Relaxed structures from a DFT study of Si on Zr's site in HfZrO4 (Cmmm)

They can include metastable forms and reference structures, such as a clean host or a free molecule. Learned potentials proposed many of the starting structures, and made any amorphous part.

A periodic cell (Hf24O96SiZr23), relaxed in r2SCAN:
144
Lattice="-13.71 0 0 -6.855 -6.8707 9.7154 -6.855 6.8707 9.7154" pbc="T T T"
Hf -13.645 0 0.034
Hf -6.92 0 0.035
O -4.796 0 0.003
O -2.059 0 0.003
O -9.044 -0.001 0.247
O -11.522 -0.001 0.25
Si -10.286 -0.007 1.621
Zr -3.428 0 1.619
O -11.521 -0.001 2.988
O -9.044 -0.001 2.99
O -15.769 0 3.236
Hf -13.648 0 3.204
Hf -6.921 0 3.204
O -4.797 0 3.236
O -13.657 -1.316 4.831
O -6.908 -1.316 4.83
Zr -10.283 0 4.761
Zr -3.429 0 4.835
O -13.657 1.316 4.83
O -6.909 1.316 4.83
O -10.283 -2.093 4.858
O -3.428 -2.114 4.86
O -10.283 2.093 4.857
O -3.428 2.114 4.859
O -11.618 0 6.416
O -8.948 0 6.416
O -12.366 -3.453 6.481
Hf -10.283 -3.451 6.468
O -8.2 -3.453 6.481
Hf -17.138 -3.42 6.487
O -15.055 -3.418 6.473
O -5.511 -3.418 6.473
O -15.788 0 6.47
Hf -13.7 0 6.461
Hf -6.866 0 6.461
O -4.779 0 6.47
Hf -17.138 3.421 6.486
O -15.055 3.418 6.473
O -5.51 3.417 6.473
O -12.366 3.453 6.481
Hf -10.283 3.451 6.467
O -8.2 3.453 6.481
O -13.764 -5.555 8.124
O -6.802 -5.554 8.124
O -17.138 -4.777 8.097
O -10.283 -4.757 8.095
Zr -13.717 -3.433 8.1
Zr -6.849 -3.433 8.1
O -17.138 -2.131 8.128
O -10.283 -2.111 8.081
O -13.701 -1.321 8.086
O -6.864 -1.32 8.086
Zr -17.138 0 8.097
Zr -10.283 0 8.056
O -13.702 1.321 8.086
O -6.864 1.321 8.086
O -17.138 2.132 8.128
O -10.283 2.111 8.081
Zr -13.717 3.434 8.1
Zr -6.849 3.433 8.099
O -17.138 4.778 8.096
O -10.283 4.756 8.095
O -13.763 5.555 8.123
O -6.802 5.555 8.124
Hf -17.138 -3.514 9.742
O -19.22 -3.444 9.723
O -15.056 -3.444 9.723
O -12.363 -3.426 9.709
Hf -10.283 -3.429 9.712
O -8.202 -3.425 9.709
O -18.484 0 9.722
O -15.791 0 9.722
Hf -13.701 0 9.711
O -11.624 0 9.699
O -8.942 0 9.699
Hf -6.864 0 9.711
O -19.22 3.445 9.723
O -15.056 3.445 9.723
O -12.363 3.425 9.709
Hf -10.283 3.429 9.712
O -8.202 3.425 9.709
Hf -17.138 3.514 9.741
O -20.589 -5.538 11.335
O -13.687 -5.538 11.335
O -17.138 -4.943 11.335
O -10.283 -4.752 11.335
Zr -20.571 -3.43 11.335
Zr -13.704 -3.43 11.335
O -17.138 -2.166 11.335
O -10.283 -2.109 11.335
O -20.576 -1.319 11.335
O -13.7 -1.319 11.335
Zr -17.138 0 11.335
Zr -10.283 0 11.335
O -20.576 1.319 11.335
O -13.7 1.319 11.335
O -10.283 2.109 11.335
O -17.138 2.168 11.335
Zr -20.572 3.43 11.334
Zr -13.704 3.43 11.335
O -10.283 4.752 11.335
O -17.138 4.947 11.335
O -20.59 5.538 11.335
O -13.687 5.538 11.335
Hf -17.138 -3.516 12.926
O -19.22 -3.444 12.947
O -15.056 -3.444 12.947
O -18.484 0.001 12.948
O -15.791 0 12.948
O -19.22 3.445 12.947
O -15.056 3.445 12.947
Hf -17.138 3.513 12.93
O -21.912 -3.425 12.96
O -12.363 -3.425 12.96
Hf -10.283 -3.429 12.958
O -22.652 0 12.97
Hf -20.574 0 12.959
Hf -13.701 0 12.959
O -11.624 0 12.97
O -21.912 3.425 12.96
O -12.363 3.425 12.96
Hf -10.283 3.429 12.958
O -17.138 -2.131 14.541
O -17.138 2.131 14.542
Zr -20.559 -3.433 14.57
Zr -13.717 -3.433 14.57
O -23.993 -2.111 14.588
O -20.574 -1.321 14.583
O -13.701 -1.321 14.583
Zr -23.993 0 14.614
Zr -17.138 -0.001 14.574
O -20.574 1.321 14.584
O -13.701 1.321 14.584
O -23.993 2.111 14.589
Zr -20.559 3.434 14.57
Zr -13.717 3.433 14.57
Hf -20.575 0 16.209
O -18.488 0 16.199
O -15.787 0 16.199
Hf -13.699 0 16.209
O -22.658 0 16.253
O -11.617 0 16.253
Zr -17.137 0 17.834
Zr -23.989 0.001 17.91

A periodic cell (Hf24O96SiZr23, charge +2), relaxed in r2SCAN:
144
Lattice="-13.71 0 0 -6.855 -6.8707 9.7154 -6.855 6.8707 9.7154" pbc="T T T"
Zr -3.455 -0.008 1.647
Si -10.13 0.252 1.688
O -9.004 -0.007 2.959
O -11.463 0.094 3.013
O -15.745 0.012 3.219
Hf -13.612 0.022 3.2
Hf -6.862 0.004 3.215
O -4.772 -0.015 3.253
O -10.277 -2.151 4.833
O -13.621 -1.304 4.819
O -6.902 -1.32 4.827
Zr -17.091 -0.005 4.847
Zr -10.304 -0.036 4.782
O -13.639 1.323 4.833
O -6.893 1.316 4.833
O -17.126 2.111 4.846
Zr -13.708 -3.423 4.859
Zr -6.857 -3.432 4.86
O -17.121 -2.121 4.864
O -10.262 2.071 4.853
O -11.596 -0.015 6.42
O -8.937 -0.025 6.415
Hf -17.139 3.444 6.427
O -8.192 -3.457 6.494
Hf -17.135 -3.445 6.465
O -15.05 -3.423 6.472
O -12.348 -3.435 6.48
O -5.503 -3.425 6.464
O -15.766 -0.002 6.473
Hf -13.685 0.01 6.462
Hf -6.851 -0.008 6.459
O -4.755 -0.005 6.463
O -15.055 3.426 6.462
Hf -10.281 3.401 6.49
O -8.203 3.443 6.471
O -5.507 3.421 6.471
O -12.363 3.458 6.493
Hf -10.27 -3.409 6.553
O -13.734 -5.541 8.097
O -17.159 -4.794 8.12
O -10.272 -4.764 8.108
Zr -13.698 -3.417 8.097
Zr -6.827 -3.445 8.105
O -17.12 -2.132 8.108
O -10.267 -2.108 8.117
O -13.69 -1.307 8.085
O -6.839 -1.332 8.086
Zr -17.127 -0.028 8.083
Zr -10.254 0.007 8.065
O -13.702 1.337 8.085
O -6.859 1.309 8.083
O -17.136 2.127 8.087
O -10.271 2.103 8.096
Zr -6.868 3.413 8.086
Zr -13.728 3.452 8.096
O -10.277 4.747 8.09
O -17.112 4.782 8.056
O -6.802 5.537 8.117
O -13.793 5.58 8.123
O -6.748 -5.581 8.165
Hf -17.164 3.414 9.61
O -11.631 -6.864 9.712
Hf -13.724 -6.831 9.748
O -19.193 -3.423 9.724
Hf -17.116 -3.446 9.706
O -15.043 -3.436 9.72
O -12.349 -3.425 9.707
Hf -10.269 -3.443 9.742
O -8.184 -3.443 9.71
Hf -20.556 -0.014 9.708
O -18.462 0.013 9.713
O -15.786 0.017 9.716
Hf -13.685 0.015 9.71
O -11.607 0.007 9.696
O -8.921 -0.002 9.698
O -19.222 3.429 9.704
O -12.375 3.436 9.705
Hf -10.289 3.437 9.721
O -8.202 3.438 9.716
O -15.093 3.5 9.741
O -8.935 6.842 9.723
Hf -6.958 6.809 9.74
O -15.844 -6.692 9.957
O -18.257 6.564 10.085
O -17.522 5.433 10.818
O -20.519 -5.56 11.283
O -17.137 -4.907 11.317
O -10.275 -4.766 11.338
Zr -20.552 -3.432 11.331
Zr -13.683 -3.413 11.335
O -17.124 -2.148 11.345
O -10.266 -2.11 11.335
O -20.544 -1.323 11.337
O -13.695 -1.305 11.335
Zr -17.13 -0.009 11.326
Zr -10.259 0.005 11.319
O -20.552 1.315 11.329
O -13.702 1.335 11.334
O -10.278 2.113 11.333
O -17.137 2.234 11.321
Zr -20.566 3.415 11.333
Zr -13.706 3.444 11.332
O -10.286 4.756 11.337
O -13.68 5.557 11.323
O -13.64 -5.525 11.354
O -20.575 5.529 11.352
O -19.2 -3.452 12.947
O -15.052 -3.445 12.94
Hf -10.268 -3.435 12.944
O -15.78 0.034 12.948
O -19.185 3.443 12.945
O -15.098 3.468 12.934
Hf -17.13 -3.496 12.958
O -21.894 -3.442 12.951
O -12.351 -3.418 12.962
O -22.636 0.007 12.965
Hf -20.557 0.004 12.956
O -18.448 0.033 12.962
Hf -13.686 0.011 12.956
O -11.612 0.01 12.951
O -21.901 3.423 12.959
O -12.371 3.435 12.961
Hf -10.28 3.431 12.952
Hf -17.146 3.231 13.128
Zr -20.552 -3.429 14.57
Zr -13.707 -3.434 14.566
O -17.125 -2.163 14.551
O -23.983 -2.104 14.563
O -20.541 -1.317 14.575
O -13.682 -1.312 14.584
Zr -17.083 -0.104 14.582
Zr -10.301 0.007 14.568
O -20.538 1.331 14.578
O -13.684 1.324 14.59
O -23.99 2.109 14.578
O -17.122 2.05 14.657
O -22.611 0.012 16.194
Hf -20.516 0.01 16.189
O -18.457 -0.035 16.189
O -15.754 -0.019 16.216
Hf -13.645 -0.002 16.215
O -11.558 0.001 16.272
Zr -23.793 -0.004 17.818
Zr -17.149 -0.013 17.809

A periodic cell (Hf24O96SiZr23, charge -2), relaxed in r2SCAN:
144
Lattice="-13.71 0 0 -6.855 -6.8707 9.7154 -6.855 6.8707 9.7154" pbc="T T T"
Zr -3.422 -0.009 1.615
Si -10.277 -0.307 1.925
O -11.568 -0.145 3.229
O -8.983 -0.146 3.235
O -15.769 -0.007 3.246
Hf -13.662 -0.021 3.23
Hf -6.893 -0.021 3.231
O -4.786 -0.006 3.245
Zr -3.422 -0.001 4.847
O -13.668 1.314 4.844
O -6.887 1.314 4.844
O -10.277 2.101 4.849
Zr -13.709 -3.442 4.868
Zr -6.847 -3.441 4.868
O -17.133 -2.109 4.862
O -10.277 -2.138 4.89
O -13.715 -1.332 4.868
O -6.84 -1.332 4.869
Zr -10.276 -0.008 4.866
O -17.132 2.108 4.859
Zr -13.705 3.432 4.859
Zr -6.852 3.431 4.859
Hf -17.133 -3.425 6.507
O -15.048 -3.441 6.487
O -12.357 -3.423 6.478
Hf -10.278 -3.443 6.498
O -8.199 -3.423 6.479
O -5.508 -3.441 6.486
O -15.783 0.024 6.474
Hf -13.701 0.002 6.479
O -11.633 -0.012 6.515
O -8.924 -0.014 6.519
Hf -6.855 0.002 6.479
O -4.772 0.024 6.474
Hf -17.133 3.434 6.498
O -15.048 3.424 6.483
O -12.357 3.398 6.473
Hf -10.278 3.421 6.464
O -8.199 3.401 6.474
O -5.509 3.422 6.481
O -13.632 -5.535 8.08
O -6.919 -5.535 8.082
O -10.279 -4.763 8.116
O -17.136 -4.725 8.103
Zr -13.697 -3.446 8.103
Zr -6.858 -3.445 8.104
O -17.133 -2.078 8.078
O -10.28 -2.123 8.12
O -13.704 -1.323 8.097
O -6.851 -1.322 8.098
Zr -17.133 0.006 8.096
Zr -10.28 -0.006 8.107
O -13.703 1.322 8.103
O -6.853 1.322 8.103
O -17.132 2.131 8.131
O -10.279 2.104 8.108
Zr -13.695 3.444 8.099
Zr -6.859 3.444 8.099
O -17.138 4.742 8.075
O -10.28 4.741 8.096
O -13.593 5.524 8.063
O -6.955 5.524 8.066
O -19.226 -3.415 9.707
O -15.04 -3.416 9.705
O -12.359 -3.438 9.736
Hf -10.278 -3.448 9.734
O -8.198 -3.438 9.735
Hf -20.56 -0.006 9.718
O -18.483 0.02 9.713
O -15.783 0.019 9.713
Hf -13.706 -0.006 9.717
O -11.626 -0.005 9.736
O -8.93 -0.005 9.733
O -12.358 3.415 9.73
Hf -10.278 3.429 9.719
O -8.198 3.416 9.728
O -19.216 3.457 9.72
Hf -17.134 3.504 9.725
O -15.051 3.461 9.719
Hf -20.548 6.863 9.71
Hf -13.72 6.863 9.711
O -11.599 6.864 9.722
O -8.956 6.863 9.72
Hf -17.134 -3.451 9.764
O -20.536 -5.556 11.348
O -13.734 -5.556 11.347
O -17.133 -4.605 11.347
Zr -20.54 -3.449 11.341
Zr -13.729 -3.449 11.341
O -10.278 -2.118 11.347
O -17.133 -2.036 11.34
O -20.553 -1.328 11.338
O -13.713 -1.328 11.338
Zr -17.132 0.031 11.337
O -20.558 1.32 11.337
O -13.71 1.32 11.336
O -17.132 2.145 11.331
O -10.277 2.109 11.345
Zr -20.556 3.432 11.342
Zr -13.712 3.432 11.342
O -10.278 4.747 11.343
O -20.577 5.534 11.341
O -13.691 5.534 11.341
O -10.277 -4.763 11.352
Zr -10.276 -0.003 11.36
O -17.134 4.78 11.427
Hf -17.134 -3.439 12.914
O -21.906 -3.443 12.955
O -19.222 -3.411 12.97
O -15.045 -3.41 12.97
O -12.361 -3.445 12.954
Hf -10.279 -3.437 12.97
O -22.636 -0.003 12.958
Hf -20.56 -0.005 12.96
O -18.481 0.024 12.954
O -15.785 0.023 12.955
Hf -13.706 -0.005 12.959
O -11.63 -0.002 12.956
O -21.907 3.431 12.959
O -19.217 3.421 12.968
Hf -17.134 3.403 12.997
O -15.05 3.422 12.967
O -12.36 3.431 12.959
Hf -10.278 3.429 12.97
O -23.989 -2.122 14.581
O -17.134 -2.106 14.609
O -20.543 -1.331 14.572
O -13.721 -1.33 14.572
Zr -23.988 0.002 14.62
Zr -17.134 -0.024 14.585
O -20.549 1.323 14.57
O -13.717 1.323 14.57
O -23.988 2.121 14.582
O -17.132 2.1 14.605
O -22.619 -0.001 16.153
Hf -20.571 -0.001 16.201
O -18.472 0.009 16.185
O -15.793 0.008 16.187
Hf -13.7 -0.001 16.201
O -11.647 0 16.154
Zr -17.137 -0.012 17.816
Zr -23.995 0.025 17.909
O -25.475 -0.085 19.193
O -22.498 -0.087 19.173

A periodic cell (Hf24O96SiZr23, charge -1, atomic moments summing to 0.7 μB), relaxed in r2SCAN:
144
Lattice="-13.71 0 0 -6.855 -6.8707 9.7154 -6.855 6.8707 9.7154" pbc="T T T"
Hf -13.621 0 0.032
Hf -6.949 0 0.029
O -4.802 0 0.006
O -2.052 0 0.004
O -11.516 -0.008 0.276
O -9.048 -0.008 0.266
Si -10.282 -0.045 1.619
Zr -3.427 -0.001 1.619
O -11.516 -0.009 2.975
O -9.048 -0.008 2.965
O -15.763 -0.001 3.233
Hf -13.617 -0.001 3.208
Hf -6.941 -0.001 3.206
O -4.802 -0.001 3.234
O -13.665 -1.32 4.833
O -6.905 -1.32 4.833
Zr -10.27 0 4.753
Zr -3.423 0 4.826
O -13.662 1.32 4.832
O -6.908 1.32 4.832
O -17.136 -2.115 4.859
O -10.275 -2.1 4.858
O -17.136 2.115 4.858
O -10.275 2.099 4.855
O -11.638 -0.003 6.448
Hf -17.137 -3.422 6.49
O -15.054 -3.421 6.474
O -12.365 -3.45 6.48
Hf -10.282 -3.447 6.468
O -8.199 -3.449 6.484
O -5.511 -3.422 6.47
O -15.789 0.002 6.469
Hf -13.694 0.001 6.463
O -8.927 -0.003 6.467
Hf -6.871 0.001 6.463
O -4.776 0.001 6.465
Hf -17.137 3.423 6.487
O -15.054 3.421 6.474
O -12.365 3.449 6.479
Hf -10.282 3.449 6.464
O -8.199 3.449 6.484
O -5.51 3.42 6.47
Zr -10.29 0.001 8.041
O -13.757 -5.551 8.122
O -6.802 -5.551 8.122
O -17.145 -4.771 8.099
O -10.283 -4.756 8.096
Zr -13.715 -3.434 8.101
Zr -6.845 -3.434 8.1
O -17.139 -2.125 8.12
O -10.288 -2.116 8.086
O -13.708 -1.32 8.088
O -6.852 -1.322 8.089
Zr -17.142 -0.004 8.091
O -13.708 1.321 8.089
O -6.852 1.322 8.09
O -17.138 2.127 8.121
O -10.287 2.116 8.085
Zr -13.715 3.434 8.099
Zr -6.845 3.434 8.099
O -17.145 4.77 8.096
O -10.284 4.755 8.095
O -13.754 5.55 8.121
O -6.804 5.55 8.121
Hf -17.137 -3.513 9.747
O -19.219 -3.439 9.723
O -15.055 -3.441 9.719
O -12.363 -3.426 9.71
Hf -10.282 -3.431 9.713
O -8.201 -3.425 9.709
O -18.485 0.002 9.723
O -15.79 0.002 9.721
Hf -13.702 -0.001 9.714
O -11.627 0 9.71
O -8.94 0 9.703
Hf -6.866 -0.001 9.71
O -19.218 3.442 9.723
O -15.056 3.444 9.72
O -12.363 3.424 9.709
Hf -10.282 3.43 9.712
O -8.201 3.424 9.708
Hf -17.137 3.502 9.735
O -20.579 -5.536 11.336
O -13.695 -5.536 11.334
O -17.137 -4.893 11.335
O -10.282 -4.753 11.335
Zr -20.57 -3.433 11.334
Zr -13.704 -3.433 11.334
O -17.137 -2.152 11.335
O -10.282 -2.111 11.335
O -20.569 -1.321 11.334
O -13.705 -1.321 11.335
Zr -17.137 -0.001 11.334
Zr -10.282 0 11.335
O -20.57 1.321 11.334
O -13.705 1.321 11.335
O -10.282 2.111 11.335
O -17.137 2.161 11.334
Zr -20.572 3.432 11.335
Zr -13.703 3.432 11.334
O -10.282 4.752 11.334
O -17.137 4.914 11.335
O -20.583 5.535 11.336
O -13.692 5.535 11.334
Hf -17.138 -3.512 12.923
O -19.219 -3.442 12.95
O -15.055 -3.439 12.947
O -18.484 0.002 12.949
O -15.79 0.001 12.947
O -19.219 3.444 12.949
O -15.056 3.442 12.946
Hf -17.138 3.502 12.934
O -21.911 -3.425 12.959
O -12.364 -3.425 12.961
Hf -10.283 -3.431 12.956
O -22.647 0 12.959
Hf -20.573 0 12.955
Hf -13.698 0 12.958
O -11.625 0.001 12.966
O -21.911 3.425 12.96
O -12.364 3.425 12.961
Hf -10.283 3.431 12.957
O -17.136 2.127 14.548
Zr -20.559 -3.433 14.569
Zr -13.72 -3.433 14.569
O -23.987 -2.116 14.584
O -17.136 -2.125 14.55
O -20.566 -1.321 14.581
O -13.713 -1.322 14.58
Zr -23.984 0 14.629
Zr -17.133 -0.004 14.579
O -20.566 1.321 14.58
O -13.713 1.322 14.58
O -23.987 2.117 14.584
Zr -20.559 3.434 14.57
Zr -13.719 3.434 14.571
O -22.636 0.002 16.22
Hf -20.581 0 16.206
O -18.485 0.001 16.2
O -15.788 0.001 16.204
Hf -13.693 0 16.207
O -11.638 0.003 16.2
Zr -17.142 0 17.843
Zr -24.004 0.001 17.916

A periodic cell (Hf24O96SiZr23, charge +1, atomic moments summing to 0.9 μB), relaxed in r2SCAN:
144
Lattice="-13.71 0 0 -6.855 -6.8707 9.7154 -6.855 6.8707 9.7154" pbc="T T T"
Hf -13.665 0.001 0.032
Hf -6.898 0 0.032
O -4.794 0.001 0.002
O -2.06 0 0.003
O -11.516 0 0.263
O -9.047 -0.001 0.258
Si -10.283 -0.003 1.619
Zr -3.428 0 1.619
O -11.519 -0.001 2.98
O -9.048 -0.001 2.976
O -15.772 0 3.236
Hf -13.669 0 3.207
Hf -6.9 0 3.206
O -4.795 0.001 3.235
O -13.655 -1.316 4.831
O -6.911 -1.315 4.83
Zr -10.287 0 4.784
Zr -3.43 0 4.841
O -13.654 1.316 4.831
O -6.912 1.316 4.83
O -10.283 -2.092 4.856
O -3.429 -2.113 4.859
O -10.282 2.092 4.855
O -3.428 2.114 4.859
O -11.616 0.001 6.42
O -8.951 0 6.42
O -12.365 -3.453 6.482
O -8.2 -3.451 6.482
Hf -17.138 -3.427 6.471
O -15.056 -3.418 6.472
Hf -10.282 -3.443 6.482
O -5.51 -3.419 6.472
O -15.787 0 6.469
Hf -13.701 0 6.463
Hf -6.866 0 6.463
O -4.779 0.001 6.47
Hf -17.138 3.428 6.471
O -15.056 3.418 6.472
Hf -10.283 3.444 6.482
O -5.51 3.418 6.472
O -12.365 3.453 6.482
O -8.201 3.453 6.482
O -13.766 -5.555 8.123
O -6.799 -5.555 8.124
O -17.137 -4.779 8.098
O -10.282 -4.757 8.095
Zr -13.716 -3.434 8.098
Zr -6.85 -3.434 8.098
O -17.138 -2.132 8.122
O -10.283 -2.11 8.084
O -13.704 -1.321 8.086
O -6.861 -1.321 8.086
Zr -17.138 0 8.094
Zr -10.282 0 8.07
O -13.704 1.322 8.086
O -6.862 1.322 8.086
O -17.137 2.132 8.122
O -10.282 2.11 8.084
Zr -13.716 3.434 8.098
Zr -6.849 3.434 8.098
O -17.138 4.779 8.098
O -10.283 4.758 8.095
O -13.766 5.555 8.123
O -6.798 5.555 8.124
O -19.214 -3.45 9.727
Hf -17.137 -3.481 9.716
O -15.061 -3.449 9.727
O -12.364 -3.428 9.707
Hf -10.283 -3.43 9.714
O -8.201 -3.427 9.707
O -18.481 0.001 9.719
O -15.794 0 9.718
Hf -13.702 0 9.711
O -11.625 0.001 9.702
O -8.94 0 9.702
Hf -6.863 0 9.71
O -19.214 3.449 9.727
O -15.061 3.45 9.727
O -12.364 3.427 9.707
Hf -10.283 3.43 9.714
O -8.201 3.428 9.707
Hf -17.137 3.482 9.717
O -20.588 -5.539 11.335
O -13.688 -5.539 11.335
O -17.137 -4.985 11.334
O -10.282 -4.753 11.334
Zr -20.578 -3.427 11.334
Zr -13.698 -3.427 11.334
O -17.138 -2.17 11.334
O -10.283 -2.111 11.334
O -20.572 -1.319 11.334
O -13.702 -1.319 11.335
Zr -17.138 0 11.335
Zr -10.283 0 11.334
O -20.573 1.32 11.334
O -13.703 1.32 11.335
O -10.282 2.111 11.334
O -17.137 2.17 11.335
Zr -20.577 3.427 11.334
Zr -13.698 3.427 11.335
O -10.283 4.753 11.334
O -17.138 4.983 11.336
O -20.588 5.54 11.335
O -13.687 5.54 11.334
O -19.214 -3.449 12.942
O -15.061 -3.449 12.942
O -19.215 3.449 12.942
O -15.061 3.45 12.942
Hf -17.138 -3.482 12.952
O -21.911 -3.427 12.961
O -12.364 -3.428 12.962
Hf -10.283 -3.43 12.955
O -22.65 0 12.967
Hf -20.573 0 12.958
O -18.481 0 12.951
O -15.794 0 12.951
Hf -13.702 0 12.959
O -11.625 0.001 12.967
O -21.911 3.429 12.961
O -12.364 3.428 12.961
Hf -10.283 3.43 12.955
Hf -17.138 3.482 12.952
O -17.138 -2.132 14.546
O -17.137 2.132 14.546
Zr -20.559 -3.434 14.571
Zr -13.716 -3.434 14.571
O -23.993 -2.11 14.584
O -20.571 -1.322 14.583
O -13.703 -1.321 14.583
Zr -23.993 0 14.599
Zr -17.137 0 14.575
O -20.571 1.322 14.583
O -13.704 1.322 14.583
O -23.992 2.11 14.584
Zr -20.559 3.434 14.571
Zr -13.715 3.434 14.571
O -22.66 0 16.249
Hf -20.574 0 16.206
O -18.488 0 16.2
O -15.787 0 16.2
Hf -13.699 0 16.207
O -11.614 0 16.249
Zr -17.136 0 17.828
Zr -23.989 0 17.885

A periodic cell (Hf24O96SiZr23, charge -1, atomic moments summing to 0.7 μB), relaxed in r2SCAN:
144
Lattice="-13.71 0 0 -6.855 -6.8707 9.7154 -6.855 6.8707 9.7154" pbc="T T T"
Hf -13.623 0.005 0.03
Hf -6.947 0.005 0.028
O -4.8 0.002 0.004
O -2.054 0.001 0.004
O -11.514 0.035 0.291
O -9.05 0.036 0.282
Zr -3.428 0.002 1.617
Si -10.284 0.177 1.622
O -11.515 0.036 2.962
O -9.05 0.035 2.954
O -15.766 0.001 3.233
Hf -13.623 0.004 3.209
Hf -6.939 0.004 3.206
O -4.8 0.001 3.234
Zr -10.273 -0.002 4.739
O -10.277 -2.101 4.845
O -13.654 -1.32 4.826
O -6.914 -1.32 4.825
Zr -3.425 0.001 4.83
O -13.664 1.323 4.832
O -6.905 1.323 4.832
O -3.427 -2.115 4.857
O -17.136 2.115 4.861
O -10.277 2.104 4.855
O -11.634 -0.001 6.446
Hf -17.138 -3.429 6.48
O -15.056 -3.42 6.473
O -12.365 -3.446 6.479
Hf -10.282 -3.447 6.46
O -8.2 -3.445 6.482
O -5.51 -3.42 6.471
O -15.786 -0.005 6.466
Hf -13.693 -0.002 6.46
O -8.932 -0.002 6.46
Hf -6.872 -0.001 6.458
O -4.78 -0.005 6.463
Hf -17.137 3.424 6.494
O -15.055 3.424 6.474
Hf -10.282 3.443 6.473
O -5.51 3.424 6.471
O -12.364 3.45 6.48
O -8.2 3.451 6.482
Zr -10.289 -0.003 8.041
O -13.755 -5.548 8.12
O -6.807 -5.548 8.121
O -17.143 -4.766 8.098
O -10.283 -4.755 8.093
Zr -13.714 -3.432 8.096
Zr -6.848 -3.432 8.096
O -17.139 -2.125 8.116
O -10.286 -2.116 8.084
O -13.706 -1.321 8.086
O -6.857 -1.321 8.086
Zr -17.141 0.014 8.086
O -13.707 1.32 8.084
O -6.856 1.32 8.084
O -17.139 2.116 8.107
O -10.286 2.115 8.085
Zr -13.715 3.432 8.1
Zr -6.846 3.432 8.1
O -17.143 4.769 8.108
O -10.284 4.755 8.097
O -6.795 5.55 8.127
O -13.765 5.55 8.127
Hf -17.137 -3.472 9.719
O -19.219 -3.437 9.722
O -15.056 -3.438 9.72
O -12.363 -3.424 9.709
Hf -10.282 -3.43 9.709
O -8.201 -3.423 9.708
O -18.485 -0.008 9.717
O -15.791 -0.008 9.716
Hf -13.701 0.001 9.71
O -11.628 0 9.71
O -8.939 -0.001 9.705
Hf -6.867 0.001 9.709
O -19.222 3.426 9.718
O -15.053 3.427 9.716
O -12.363 3.426 9.711
Hf -10.282 3.431 9.713
O -8.201 3.426 9.709
Hf -17.137 3.504 9.76
O -20.589 -5.532 11.335
O -13.686 -5.532 11.333
O -17.138 -4.89 11.336
O -10.282 -4.75 11.335
Zr -20.573 -3.428 11.334
Zr -13.701 -3.428 11.334
O -17.137 -2.159 11.334
O -10.283 -2.113 11.334
O -20.57 -1.319 11.334
O -13.704 -1.319 11.334
Zr -17.137 0 11.334
Zr -10.283 -0.001 11.335
O -20.569 1.32 11.334
O -13.706 1.32 11.334
O -17.137 2.121 11.334
O -10.282 2.112 11.334
Zr -20.566 3.433 11.334
Zr -13.709 3.433 11.334
O -17.138 4.81 11.336
O -10.283 4.753 11.334
O -20.575 5.538 11.335
O -13.7 5.538 11.333
Hf -17.138 -3.472 12.95
O -19.219 -3.439 12.948
O -15.056 -3.437 12.946
Hf -17.138 3.503 12.909
O -21.912 -3.423 12.96
O -12.364 -3.423 12.961
Hf -10.283 -3.429 12.961
O -22.646 -0.001 12.958
Hf -20.574 0.002 12.958
O -18.484 -0.008 12.952
O -15.79 -0.008 12.951
Hf -13.698 0.002 12.96
O -11.627 0 12.963
O -21.911 3.427 12.958
O -19.222 3.427 12.953
O -15.053 3.426 12.951
O -12.364 3.427 12.959
Hf -10.283 3.43 12.957
Zr -20.561 -3.432 14.572
Zr -13.717 -3.432 14.572
O -23.989 -2.116 14.585
O -17.136 -2.125 14.553
O -20.568 -1.322 14.582
O -13.709 -1.322 14.582
Zr -23.985 -0.003 14.631
Zr -17.134 0.014 14.583
O -20.567 1.321 14.584
O -13.71 1.321 14.584
O -23.989 2.116 14.582
O -17.136 2.117 14.562
Zr -20.559 3.432 14.569
Zr -13.719 3.431 14.569
O -22.639 0.004 16.219
Hf -20.583 -0.002 16.209
O -18.488 -0.006 16.203
O -15.786 -0.006 16.205
Hf -13.692 -0.002 16.21
O -11.636 0.005 16.204
Zr -17.141 0.001 17.838
Zr -24.002 -0.002 17.932

A periodic cell (Hf12O48SiZr11, charge +2), relaxed in HSE06:
72
Lattice="6.855 -6.8707 0 -6.855 -6.8707 0 0 0 -9.7154" pbc="T T T"
O -1.377 -10.255 -9.686
O 1.328 -10.297 -9.714
O 4.742 -6.883 -9.701
Hf 6.728 -6.915 -9.688
Hf -0.031 -6.847 -9.682
Hf -3.433 -3.452 -9.713
O -1.345 -3.433 -9.705
O -2.147 -6.695 -9.485
O -4.54 -7.181 -9.333
O -3.834 -8.285 -8.605
O 0.018 -12.412 -8.139
Zr -0.003 -10.296 -8.096
O 3.412 -9.019 -8.078
O 0.04 -8.196 -8.096
Zr 3.38 -6.905 -8.069
O 0.073 -5.524 -8.077
O -3.439 -4.912 -8.108
O 3.411 -4.662 -8.102
Zr 0.004 -3.435 -8.09
O -0.034 -1.332 -8.073
Si -3.276 -6.618 -8.027
O -2.159 -6.867 -6.748
O -4.606 -6.767 -6.684
O -1.382 -10.284 -6.492
O 1.324 -10.325 -6.47
Hf -0.016 -6.863 -6.495
O 2.113 -6.859 -6.453
Hf -6.754 -6.838 -6.508
O 4.787 -6.835 -6.49
Hf -3.438 -3.503 -6.468
O -1.342 -3.458 -6.476
O 1.363 -3.411 -6.474
Hf 3.411 -3.638 -6.318
O 0.071 -12.41 -4.858
Zr -0.011 -10.296 -4.854
O -3.429 -9.003 -4.893
O 3.433 -9.032 -4.869
O -0.043 -8.191 -4.878
Zr 3.51 -6.974 -4.854
Zr -3.487 -6.9 -4.931
O -0.025 -5.541 -4.87
Zr -0.013 -3.42 -4.859
O 0.097 -1.301 -4.878
O -3.422 -4.811 -4.849
O 3.428 -4.818 -4.789
O -2.077 -6.879 -3.284
Hf 0.04 -6.868 -3.252
Hf -3.439 -10.261 -3.205
O -1.346 -10.338 -3.231
O 1.318 -10.272 -3.227
Hf -6.786 -6.861 -3.224
O -4.68 -6.885 -3.222
O 2.117 -6.912 -3.243
O 4.797 -6.894 -3.216
Hf -3.445 -3.48 -3.232
O -1.349 -3.417 -3.243
O 1.331 -3.449 -3.234
O 0.077 -12.43 -1.56
Zr -0.016 -10.298 -1.602
O 3.431 -9.009 -1.604
O -3.406 -8.941 -1.631
O -0.098 -8.178 -1.596
Zr -3.212 -6.869 -1.644
Zr 3.405 -6.911 -1.63
O -0.059 -5.548 -1.623
O -3.467 -4.815 -1.595
O 3.418 -4.746 -1.602
Zr -0.022 -3.439 -1.62
O 0.046 -1.324 -1.6
Hf 3.393 -3.46 -0.064
O 2.093 -6.859 0
O 1.325 -3.432 -0.011
